Relaxed structures: Hf6MnSn2

One point defect at a time was put into Hf6MnSn2: Sn vacancy; Hf vacancy (13-fold site). The perfect cell has 27 atoms. Its lattice was held, and the atoms relaxed.

Hf6MnSn2 (P-62m), relaxed in r2SCAN:
{"group": "P-62m", "cell": {"a": 7.98, "c": 3.377}, "sites": [["Hf", "3f", 0, 0.3817, 0], ["Hf", "3g", 0, 0.7568, 0.5], ["Mn", "1a", 0, 0, 0], ["Sn", "2d", "1/3", "2/3", 0.5]]}

Hf6MnSn2 (P-62m), relaxed in PBEsol:
{"group": "P-62m", "cell": {"a": 7.912, "c": 3.353}, "sites": [["Hf", "3f", 0, 0.3807, 0], ["Hf", "3g", 0, 0.7559, 0.5], ["Mn", "1a", 0, 0, 0], ["Sn", "2d", "1/3", "2/3", 0.5]]}

A neutral Sn vacancy in Hf6MnSn2 (P-62m), 27-atom cell, relaxed in r2SCAN:
{"group": "P-6", "cell": {"a": 7.98, "c": 10.132}, "sites": [["Hf", "3j", 0.2461, 0.2416, 0], ["Hf", "3k", 0.383, 0.0062, 0.5], ["Hf", "6l", 0.0148, 0.3939, 0.1609], ["Hf", "6l", 0.2432, 0.2431, 0.3297], ["Mn", "1b", 0, 0, 0.5], ["Mn", "2g", 0, 0, 0.1651], ["Sn", "1e", "2/3", "1/3", 0], ["Sn", "2h", "1/3", "2/3", 0.3339], ["Sn", "2i", "2/3", "1/3", 0.325]]}

A neutral Sn vacancy in Hf6MnSn2 (P-62m), 27-atom cell, relaxed in PBEsol:
{"group": "P-6", "cell": {"a": 7.912, "c": 10.058}, "sites": [["Hf", "3j", 0.2475, 0.2432, 0], ["Hf", "3k", 0.3821, 0.0057, 0.5], ["Hf", "6l", 0.0151, 0.3937, 0.1603], ["Hf", "6l", 0.2439, 0.2433, 0.3295], ["Mn", "1b", 0, 0, 0.5], ["Mn", "2g", 0, 0, 0.1643], ["Sn", "1e", "2/3", "1/3", 0], ["Sn", "2h", "1/3", "2/3", 0.3344], ["Sn", "2i", "2/3", "1/3", 0.3251]]}

A neutral Hf vacancy (13-fold site) in Hf6MnSn2 (P-62m), 27-atom cell, relaxed in r2SCAN:
{"group": "Amm2", "cell": {"a": 10.132, "b": 13.821, "c": 7.98}, "sites": [["Hf", "2b", 0.5, 0, 0.7653], ["Hf", "4c", 0.1747, 0, 0.7597], ["Hf", "4c", 0.333, 0, 0.3743], ["Hf", "4d", 0, 0.188, 0.8135], ["Hf", "4e", 0.5, 0.1248, 0.1197], ["Hf", "8f", 0.1637, 0.1234, 0.1189], ["Hf", "8f", 0.3278, 0.1953, 0.8098], ["Mn", "2a", 0, 0, 0.9815], ["Mn", "4c", 0.3298, 0, 0.0169], ["Sn", "4e", 0.5, 0.1643, 0.5035], ["Sn", "8f", 0.1542, 0.1586, 0.4956]]}

A neutral Hf vacancy (13-fold site) in Hf6MnSn2 (P-62m), 27-atom cell, relaxed in PBEsol:
{"group": "Amm2", "cell": {"a": 10.058, "b": 13.704, "c": 7.912}, "sites": [["Hf", "2b", 0.5, 0, 0.2394], ["Hf", "4c", 0.1723, 0, 0.2417], ["Hf", "4c", 0.3345, 0, 0.623], ["Hf", "4d", 0, 0.1881, 0.1856], ["Hf", "4e", 0.5, 0.1235, 0.8793], ["Hf", "8f", 0.1644, 0.123, 0.8793], ["Hf", "8f", 0.327, 0.194, 0.1893], ["Mn", "2a", 0, 0, 0.0173], ["Mn", "4c", 0.33, 0, 0.9906], ["Sn", "4e", 0.5, 0.1657, 0.4967], ["Sn", "8f", 0.1544, 0.1588, 0.5041]]}
